Relaxed structures: Ti

Films of Ti with (110) faces were cut to different thicknesses. Each has the bulk's composition, and bare surfaces. The in-plane lattice was held at the bulk's, and all atoms relaxed.

The (110) surface of Ti (Fm-3m), 4.3 Å film, relaxed in PBEsol:
3
Lattice="2.8684 0 0 0 4.0565 0 0 0 15.8666" pbc="T T F"
Ti 1.434 2.028 6.607
Ti 0 0 7.933
Ti 1.434 2.028 9.26

The (110) surface of Ti (Fm-3m), 12.9 Å film, relaxed in PBEsol:
9
Lattice="2.8684 0 0 0 4.0565 0 0 0 24.4662" pbc="T T F"
Ti 1.434 2.028 6.624
Ti 0 0 7.932
Ti 1.434 2.028 9.357
Ti 0 0 10.818
Ti 1.434 2.028 12.233
Ti 0 0 13.648
Ti 1.434 2.028 15.109
Ti 0 0 16.534
Ti 1.434 2.028 17.842
